Relaxed structures: SrZn2Si2

Films of SrZn2Si2 with (010) faces were cut to different thicknesses. Each has the bulk's composition, and bare surfaces. Indices refer to the conventional cell of the ordered crystal (Imm2). The in-plane lattice was held at the bulk's, and all atoms relaxed.

The (010) surface of SrZn2Si2 (Imm2), 4.4 Å film, relaxed in PBE (VASP):
10
Lattice="4.2675 0 0 0 10.369 0 0 0 15.2129" pbc="T T F"
Zn 0 2.544 6.238
Sr 2.134 5.218 6.259
Si 0 7.698 6.46
Si 2.134 1.334 6.68
Zn 2.134 9.128 6.66
Si 0 6.519 8.533
Zn 0 3.943 8.552
Si 2.134 2.514 8.753
Sr 0 0.034 8.954
Zn 2.134 7.728 8.975

The (010) surface of SrZn2Si2 (Imm2), 6.6 Å film, relaxed in PBE (VASP):
15
Lattice="4.2675 0 0 0 10.369 0 0 0 17.4258" pbc="T T F"
Zn 0 2.513 6.399
Si 2.134 1.317 6.535
Sr 2.134 5.241 6.468
Si 0 7.696 6.499
Zn 2.134 9.137 6.519
Si 2.134 2.494 8.713
Zn 0 3.958 8.713
Si 0 6.487 8.713
Zn 2.134 7.848 8.713
Sr 0 10.357 8.713
Si 2.134 1.317 10.891
Si 0 7.696 10.927
Zn 2.134 9.137 10.907
Zn 0 2.513 11.026
Sr 2.134 5.241 10.958

The (010) surface of SrZn2Si2 (Imm2), 8.9 Å film, relaxed in PBE (VASP):
20
Lattice="4.2675 0 0 0 10.369 0 0 0 19.6387" pbc="T T F"
Zn 0 2.504 6.448
Sr 2.134 5.258 6.524
Si 2.134 1.287 6.575
Zn 2.134 9.136 6.611
Si 0 7.75 6.692
Zn 0 3.962 8.641
Si 2.134 2.559 8.694
Sr 0 10.361 8.737
Si 0 6.424 8.763
Zn 2.134 7.789 8.815
Zn 0 2.605 10.824
Si 2.134 1.239 10.876
Sr 2.134 5.176 10.901
Si 0 7.743 10.945
Zn 2.134 9.147 10.998
Si 2.134 2.565 12.947
Zn 0 3.952 13.027
Sr 0 0.073 13.115
Si 0 6.472 13.064
Zn 2.134 7.689 13.19
